V2RhGa (I4/mmm)

The starting structure is a calculated one from the Alexandria database (agm005777574).

How was it computed?
We optimised the atoms and lattice with plane-wave r2SCAN in our DFT code, keeping the symmetry. We then ran the hybrid HSE06 (our DFT code) on the result. For comparison we relaxed it with PBEsol (our DFT code) and the machine-learned potential PET-OMat-S.

Computing times, on virtual CPUs of a shared AMD EPYC server
Method | k-points | One run
r2SCAN (our DFT code) | 9×9×9 | 50 s on 1 CPU
r2SCAN (VASP) | 9×9×9 | not given
PBEsol (our DFT code) | 9×9×9 | 29 s on 1 CPU
HSE06 (our DFT code) | 9×9×9 | 47 s on 12 CPUs
HSEsol (our DFT code) | 9×9×9 | 50 s on 12 CPUs
PET-OMat-S | n/a | under 1 s on 1 CPU
One run is the wall time to compute the 8-atom cell from scratch, at fixed geometry with those k-points, plus any analysis of its bands, orbitals and charges, which differs between methods.

HSE06 tends to make a metal's bands too wide and its moments too large, so a GGA is often nearer to measurement. The density of states is a broadened average over interpolated bands, and can be 20% or more from the value at the Fermi level itself.

Where are the atoms?
The crystal is tetragonal (I4/mmm). Its primitive cell in POSCAR format:
V2RhGa
1.0
-4.1275 0 0
0 4.1275 0
2.0638 -2.0638 -6.2966
V Ga Rh
4 2 2
Direct
0 0.5 0
0.5 0 0
0.8809 0.8809 0.7617
0.1191 0.1191 0.2383
0.6303 0.6303 0.2607
0.3697 0.3697 0.7393
0.75 0.25 0.5
0.25 0.75 0.5

What is known of its stability?
At 0 K, PBEsol finds no imaginary vibration at the zone centre.

What does the calculation predict?
Formation energy (eV/atom): r2SCAN gives −0.463, PBEsol gives −0.417, PET-OMat-S gives −0.386
Volume per atom (Å³): r2SCAN gives 13.41, PBEsol gives 13.19, PET-OMat-S gives 13.75
Bulk modulus (GPa): PBEsol gives 210, PET-OMat-S gives 179
Density of states at E_F (states/eV per atom): r2SCAN gives 0.58, HSE06 gives 0.34, PBEsol gives 0.70
Shear modulus (GPa): PBEsol gives 79, PET-OMat-S gives 75
Debye temperature from elasticity (K): PBEsol gives 428, PET-OMat-S gives 419
Highest phonon at Γ (cm⁻¹): PBEsol gives 311, PET-OMat-S gives 291

It has no band gap in r2SCAN, and the states at the Fermi level are mainly V d and Rh d. It has none in HSE06 or HSEsol either.